Crystal record: FeIrNi2 (Pmm2)

The starting structure is that of Ni3Fe (Pm-3m), with 1/3 of the Ni replaced by Ir in one ordered arrangement.

VASP relaxed the cell in PBE, with PBE PAW potentials (Fe, Ni, Ir), a 450 eV cutoff, Gaussian smearing of 0.1 eV. A copy was also relaxed with the machine-learned potential MACE-MPA-0.

Computing times, on virtual CPUs of a shared server
Method | k-points | One run
PBE (VASP) | 10×10×5 | 3.1 min on 6 CPUs
MACE-MPA-0 | n/a | under 1 s on 1 CPU
One run is the wall time to compute the 8-atom cell from scratch, at fixed geometry with those k-points, plus any analysis of its bands, orbitals and charges, which differs between methods.

The density of states is a broadened average over interpolated bands, and can be 20% or more from the value at the Fermi level itself. The spins were started parallel, and another order may lie lower. The k-mesh alone can make changes of about 3% in the density of states, so its trend here is hardly resolved.

The crystal is orthorhombic (Pmm2). Its primitive cell in extended XYZ format, in Å:
8
Lattice="3.6796 0 0 0 0 3.6206 0 -7.2835 0" pbc="T T T"
Fe 0 -0.05 0
Fe 0 -3.586 0
Ni 1.84 -5.517 0
Ni 1.84 -0.043 1.81
Ni 0 -1.769 1.81
Ni 1.84 -1.77 0
Ir 0 -5.521 1.81
Ir 1.84 -3.595 1.81

Property | Method and value
Formation energy (eV/atom) | PBE gives −0.045, MACE-MPA-0 gives −0.058
Spin moment per atom (μB) | PBE gives 1.05
Volume per atom (Å³) | PBE gives 12.13, MACE-MPA-0 gives 12.21
Bulk modulus (GPa) | MACE-MPA-0 gives 232
Density of states at E_F (states/eV per atom) | PBE gives 1.18

It has no band gap in PBE, and the states at the Fermi level are mainly Ni d, Ir d and Fe d.

At 0 K, MACE-MPA-0 finds no imaginary vibration in a supercell of 32 atoms.